Relaxed structures: Cu2FeGeS4

In Cu2FeGeS4, one Ge atom in 4 was replaced by Al, Nb or Sb. All runs used one cell of 32 atoms, in which the atoms and the lattice relaxed.

Al substituting for Ge in Cu2FeGeS4 (I-42m), 1 in 4, spin-polarized, not the ground state, relaxed in PBE:
{"group": "I-4m2", "cell": {"a": 7.533, "c": 21.142}, "sites": [["Al", "2b", 0, 0, 0.5], ["Cu", "16j", 0.2491, 0.2501, 0.3753], ["Fe", "4e", 0, 0, 0.2504], ["Fe", "4f", 0, 0.5, 0.0012], ["Ge", "2a", 0, 0, 0], ["Ge", "2c", 0, 0.5, 0.25], ["Ge", "2d", 0, 0.5, 0.75], ["S", "8i", 0, 0.2477, 0.1873], ["S", "8i", 0, 0.2478, 0.4378], ["S", "8i", 0, 0.2488, 0.6868], ["S", "8i", 0, 0.253, 0.937]]}

Nb substituting for Ge in Cu2FeGeS4 (I-42m), 1 in 4, spin-polarized, not the ground state, relaxed in PBE:
{"group": "I-4m2", "cell": {"a": 7.545, "c": 21.213}, "sites": [["Cu", "16j", 0.2483, 0.2501, 0.8744], ["Fe", "4e", 0, 0, 0.2498], ["Fe", "4f", 0, 0.5, 0.5001], ["Ge", "2a", 0, 0, 0], ["Ge", "2c", 0, 0.5, 0.25], ["Ge", "2d", 0, 0.5, 0.75], ["Nb", "2b", 0, 0, 0.5], ["S", "8i", 0, 0.2484, 0.6875], ["S", "8i", 0, 0.2489, 0.1872], ["S", "8i", 0, 0.2526, 0.9371], ["S", "8i", 0, 0.254, 0.4362]]}

Sb substituting for Ge in Cu2FeGeS4 (I-42m), 1 in 4, spin-polarized, not the ground state, relaxed in PBE:
{"group": "I-4m2", "cell": {"a": 7.6, "c": 21.26}, "sites": [["Cu", "16j", 0.2452, 0.2466, 0.8733], ["Fe", "4e", 0, 0, 0.2528], ["Fe", "4f", 0, 0.5, 0.0009], ["Ge", "2a", 0, 0, 0], ["Ge", "2c", 0, 0.5, 0.25], ["Ge", "2d", 0, 0.5, 0.75], ["S", "8i", 0, 0.2445, 0.1896], ["S", "8i", 0, 0.2514, 0.6862], ["S", "8i", 0, 0.2528, 0.9374], ["S", "8i", 0, 0.2736, 0.4306], ["Sb", "2b", 0, 0, 0.5]]}
